Relaxed structures: RuNiSi4

Films of RuNiSi4 with (101) faces were cut to different thicknesses. Each has the bulk's composition, and bare surfaces. Indices refer to the conventional cell of the ordered crystal (P4/mmm). On the cubic axes of the simpler crystal in which Ni and Ru aren't told apart, (101) is of the type {111}. The in-plane lattice was held at the bulk's, and all atoms relaxed.

The (101) surface of RuNiSi4 (P4/mmm), 6.3 Å film, relaxed in PBEsol (GPAW):
12
Lattice="6.842 0 0 0 3.8433 0 0 0 17.8471" pbc="T T F"
Si 0.032 0 6.684
Si 3.697 1.922 6.68
Ru 1.333 1.922 7.258
Ni 4.737 0 7.406
Si 2.524 0 8.136
Si 5.869 1.922 8.186
Si 4.673 0 9.711
Si 1.327 1.922 9.661
Ni 2.459 0 10.441
Ru 5.863 1.922 10.589
Si 0.322 0 11.163
Si 3.5 1.922 11.167
